Y6Tl2SiC (Fm-3m)

Y6Tl2SiC was modelled from Y3TlC (Pm-3m) by replacing 50% of the C by Si in an ordered pattern.

Structure relaxed by PBEsol in the program GPAW. Relaxed separately: the machine-learned potential PET-MAD-S 1.6 and optB88-vdW (Quantum ESPRESSO).

Computing times, on virtual CPUs of a shared server
Method | k-points | One run
PBEsol (GPAW) | 5×5×5 | 2.2 min on 2 CPUs
optB88-vdW (Quantum ESPRESSO) | 5×5×5 | not given
r2SCAN (VASP) | 5×5×5 | not given
PET-MAD-S 1.6 | n/a | under 1 s on 1 CPU
One run is the wall time to compute the 10-atom cell from scratch, at fixed geometry with those k-points, plus any analysis of its bands, orbitals and charges, which differs between methods.

A machine-learned potential finds that this structure, once disturbed, distorts and gains at least 21 meV per atom. The formation energy's elemental references include diamond-cubic C.

The crystal is cubic (Fm-3m). Its primitive cell in JSON:
{"lattice_angstrom": [[5.0732, 0.0, 5.0732], [0.0, 5.0732, 5.0732], [-5.0732, 0.0, 5.0732]], "species": ["Si", "C", "Y", "Y", "Y", "Y", "Y", "Y", "Tl", "Tl"], "fractional": [[0.25, 0.5, 0.75], [0.75, 0.5, 0.25], [0.9873, 0.5, 0.0127], [0.5127, 0.5, 0.4873], [0.9873, 0.5, 0.4873], [0.5127, 0.5, 0.0127], [0.5127, 0.9745, 0.0127], [0.9873, 0.0255, 0.4873], [0.0, 0.0, 0.0], [0.5, 0.0, 0.5]]}

At 0 K, PBEsol finds it unstable, with imaginary vibration at the zone centre (down to 44i cm⁻¹).

Property | Method and value
Formation energy (eV/atom) | PBEsol gives −0.437, PET-MAD-S 1.6 gives −0.491
Volume per atom (Å³) | PBEsol gives 26.11, PET-MAD-S 1.6 gives 26.83, optB88-vdW gives 26.86
Bulk modulus (GPa) | PBEsol gives 66, PET-MAD-S 1.6 gives 69

It has no band gap in PBEsol.